Computed properties of Yb2CoNi3Si4 (C222)

Yb2CoNi3Si4 was derived from YbNi2Si2 (I4/mmm) by replacing 25% of the Ni by Co in an ordered pattern.

The geometry is from PBEsol (our DFT code, 420 eV cutoff) under symmetry constraints. Single-point runs followed with the hybrid HSE06 (our DFT code) and r2SCAN+SOC (VASP).

Computing times, on virtual CPUs of a shared AMD EPYC server
Method | k-points | One run
PBEsol (our DFT code) | 6×7×7 | 2.5 min on 8 CPUs
r2SCAN (VASP) | 6×7×7 | not given
TM (VASP) | 6×7×7 | not given
r2SCAN+SOC (VASP) | 6×7×7 | not given
HSE06 (our DFT code) | 6×7×7 | 14 min on 16 CPUs
HSEsol (our DFT code) | 6×7×7 | 12 min on 16 CPUs
One run is the wall time to compute the 10-atom cell from scratch, at fixed geometry with those k-points, plus any analysis of its bands, orbitals and charges, which differs between methods.

r2SCAN+SOC: The 4f electrons are frozen in the core as in Yb2+, so there are no 4f levels or moments; the spins' axis needn't be the easy one; such a functional's orbital moments tend to be too small, by 30 to 50% in metallic Fe and Co and several times over in CoO. HSE06 tends to make a metal's bands too wide and its moments too large, so a GGA is often nearer to measurement. The density of states is a broadened average over interpolated bands, and can be 20% or more from the value at the Fermi level itself. The spins were started parallel, and another order may lie lower.

data_Yb2CoNi3Si4
_symmetry_space_group_name_H-M 'C222'
_symmetry_Int_Tables_number 21
_cell_length_a 5.461
_cell_length_b 9.624
_cell_length_c 5.445
_cell_angle_alpha 90
_cell_angle_beta 90
_cell_angle_gamma 90
loop_
_atom_site_label
_atom_site_fract_x
_atom_site_fract_y
_atom_site_fract_z
Si1 0.2519 0.1239 0.2481
Co1 0 0.5 0
Ni1 0 0 0.5
Ni2 0 0 0
Ni3 0 0.5 0.5
Yb1 0.25 0.25 0.749

At 0 K, the machine-learned potential MACE-MPA-0 finds no imaginary vibration in a supercell of 80 atoms. Its PBEsol energy of mixing from YbNi2Si2 and YbCo2Si2 in the I4/mmm structure is +9 meV/atom.

Property | PBEsol | HSE06 | r2SCAN+SOC
Formation energy (eV/atom) | −0.794 | n/a | n/a
Spin moment per atom (μB) | 0.05 | 0.24 | 0.10
Volume per atom (Å³) | 14.31 | n/a | n/a
Density of states within 0.4 eV of E_F (states/eV per atom) | 2.42 | 0.40 | 0.52

It has no band gap in PBEsol. It has none in HSE06 or HSEsol either. In VASP, PBEsol gives a density of states within 0.4 eV of E_F of 0.63 states/eV per atom.